Crystal record: HfVSi2 (Cmmm)

HfVSi2 was built from TiVSi2 (Pmm2; itself made from TiSi by substitution) by replacing Ti by Hf.

VASP relaxed the cell in PBE, with PBE PAW potentials (Si, V_sv, Hf_pv), a 500 eV cutoff, Gaussian smearing of 0.1 eV. A copy was also relaxed with the machine-learned potential PET-OMat-S.

Computing times, on virtual CPUs of a shared server
Method | k-points | One run
PBE (VASP) | 14×14×5 | not given
r2SCAN (GPAW) | 14×14×5 | 3.6 min on 4 CPUs
PET-OMat-S | n/a | under 1 s on 1 CPU
One run is the wall time to compute the 4-atom cell from scratch, at fixed geometry with those k-points, plus any analysis of its bands, orbitals and charges, which differs between methods.

A machine-learned potential finds that this structure, once disturbed, distorts and gains at least 187 meV per atom. The density of states is a broadened average over interpolated bands, and can be 20% or more from the value at the Fermi level itself. The Fermi velocity is from interpolated bands, which at times puts it 10 to 20% too low.

The crystal is orthorhombic, Cmmm (No. 65), with a = 3.644 Å, b = 4.487 Å, c = 7.461 Å. Its sites are Si 4l (0, 1/2, 0.272); Hf 2a (0, 0, 0); V 2d (0, 0, 1/2).

Property | PBE | PET-OMat-S
Formation energy (eV/atom) | −0.311 | −0.299
Volume per atom (Å³) | 15.25 | 15.45
Density of states at E_F (states/eV per atom) | 0.53 | n/a
Highest phonon at Γ (cm⁻¹) | 360 | 373
Mean Fermi velocity (10⁵ m/s) | 3.9 | n/a

It has no band gap in PBE, and the states at the Fermi level are mainly V d and Hf d.

At 0 K, PBE finds no imaginary vibration at the zone centre, though PET-OMat-S finds it unstable, with imaginary vibration at the zone centre (down to 38i cm⁻¹).